Crystal record: Ni2AuGa (Cmmm)

This crystal was modelled from Ni2AuZn (Cmmm) by replacing Zn by Ga.

Method
Our DFT code relaxed the cell in r2SCAN, with our DFT code's soft PAW datasets, plane waves to 500 eV, Gaussian smearing of 0.1 eV. A copy was also relaxed with the hybrid HSE06 (our DFT code).

Computing times, on virtual CPUs of a shared AMD EPYC server
Method | k-points | One run
r2SCAN (our DFT code) | 9×9×13 | 50 s on 1 CPU
LAK (VASP) | 9×9×13 | not given
HSE06 (our DFT code) | 7×7×11 | 31 s on 4 CPUs
PBEsol+DMFT (w2dynamics) | 18×12×12 | not given
One run is the wall time to compute the 4-atom cell from scratch, at fixed geometry with those k-points, plus any analysis of its bands, orbitals and charges, which differs between methods. DMFT's k-points and times are for primitive cells, which can have fewer atoms, and one run covers its bands and all the iterations of its loop.

The properties listed below are for a state with no moment on Ni. The plasma energy is the unscreened one, from the bands' slopes on the Fermi surface, which was sampled on a fine grid of its own, and not on the k-mesh. It is not the plasmon's energy, which is shifted by transitions between bands. Among metals that have been measured, Drude fits to optical data mostly come within 10% of such values for simple and noble metals. They are up to about 40% lower for transition metals and their compounds, and lower still for strongly correlated ones. The mean over directions is a root mean square. Spin-orbit coupling can matter with Au: in tests on metals with 5d elements, it lowered the plasma energy by 5% typically and 17% at most. The product ρλ of resistivity and mean free path follows from the Fermi surface alone, which was sampled on a fine grid of its own, and not on the k-mesh. It assumes one mean free path λ for all electrons, and gives neither ρ nor λ by itself. The smaller it is, the less resistivity a thin film's or wire's surfaces add. As a guide to real films it is rough: among metals that have been measured, fits to resistivity against thickness match it for some, and are larger for most, at times tenfold. The mean over directions is a harmonic one. Spin-orbit coupling can matter with Au: in tests on W and Pt, it raised ρλ by 10 to 25%. HSE06 tends to make a metal's bands too wide and its moments too large, so a GGA is often nearer to measurement.

Structure
The crystal is orthorhombic (Cmmm). Its primitive cell in POSCAR format:
Ni2AuGa
1.0
2.6794 -3.4267 0
2.6794 3.4267 0
0 0 2.8446
Ni Ga Au
2 1 1
Direct
0 0.5 0
0.5 0 0
0 0 0.5
0.5 0.5 0.5

Stability
At 0 K, r2SCAN finds no imaginary vibration at the zone centre, though the machine-learned potential PET-OMat-S finds a vibration that is very soft or unstable.

Properties
Formation energy (eV/atom): r2SCAN gives −0.133, HSE06 gives −0.151
Volume per atom (Å³): r2SCAN gives 13.06, HSE06 gives 13.11
Drude plasma energy (mean over directions), in eV: r2SCAN gives 4.93
Resistivity times mean free path, ρλ (mean over directions), in 10⁻¹⁶ Ω m²: r2SCAN gives 10.1

It has no band gap in r2SCAN, and the states at the Fermi level are mainly Ni d. It has none in HSE06 either. Local-orbital WC in the program SIESTA has no result, as it relaxes the crystal to another structure. Dynamical mean-field theory (PBEsol+DMFT in w2dynamics; U = 8.5 eV and J = 0.93 eV on Ni d) describes the paramagnet at 600 K. Such results depend on U and J. The paramagnet is a Fermi liquid. It has a mass enhancement of 1.5 and no large unscreened d moment.